Relaxed structures: ZnGeAs2

One point defect at a time was put into ZnGeAs2: Ge vacancy; As-on-Ge antisite; Zn vacancy. The perfect cell has 32 atoms. Its lattice was held, and the atoms relaxed.

A neutral Ge vacancy in ZnGeAs2 (I-42d), 32-atom cell, relaxed in PBEsol (GPAW):
{"group": "I-4", "cell": {"a": 8.004, "c": 22.4}, "sites": [["As", "8g", 0.0001, 0.2544, 0.4381], ["As", "8g", 0.0002, 0.7525, 0.1871], ["As", "8g", 0.001, 0.2168, 0.9462], ["As", "8g", 0.0026, 0.7491, 0.6852], ["Ge", "2b", 0, 0, 0.5], ["Ge", "2c", 0, 0.5, 0.25], ["Ge", "2d", 0, 0.5, 0.75], ["Ge", "8g", 0.2383, 0.7513, 0.8787], ["Zn", "4e", 0, 0, 0.2517], ["Zn", "4f", 0, 0.5, 0.5058], ["Zn", "8g", 0.2406, 0.2475, 0.8786]]}

A neutral As-on-Ge antisite in ZnGeAs2 (I-42d), 32-atom cell, relaxed in PBEsol (GPAW):
{"group": "I-4", "cell": {"a": 8.004, "c": 22.4}, "sites": [["As", "2a", 0, 0, 0], ["As", "8g", 0, 0.2495, 0.1871], ["As", "8g", 0.0005, 0.2496, 0.4372], ["As", "8g", 0.001, 0.2591, 0.9363], ["As", "8g", 0.0021, 0.7521, 0.6884], ["Ge", "2b", 0, 0, 0.5], ["Ge", "2c", 0, 0.5, 0.25], ["Ge", "2d", 0, 0.5, 0.75], ["Ge", "8g", 0.2474, 0.2494, 0.6256], ["Zn", "4e", 0, 0, 0.2489], ["Zn", "4f", 0, 0.5, 0.0017], ["Zn", "8g", 0.2489, 0.2499, 0.3745]]}

A neutral Zn vacancy in ZnGeAs2 (I-42d), 32-atom cell, relaxed in PBEsol (GPAW):
{"group": "I-4", "cell": {"a": 8.004, "c": 22.4}, "sites": [["As", "8g", 0.0014, 0.7509, 0.1873], ["As", "8g", 0.0015, 0.2507, 0.9373], ["As", "8g", 0.0022, 0.2757, 0.6977], ["As", "8g", 0.0026, 0.2447, 0.4346], ["Ge", "4e", 0, 0, 0.2516], ["Ge", "4f", 0, 0.5, 0.0026], ["Ge", "8g", 0.2418, 0.2527, 0.6278], ["Zn", "2a", 0, 0, 0], ["Zn", "2b", 0, 0, 0.5], ["Zn", "2c", 0, 0.5, 0.25], ["Zn", "8g", 0.2384, 0.7457, 0.6291]]}
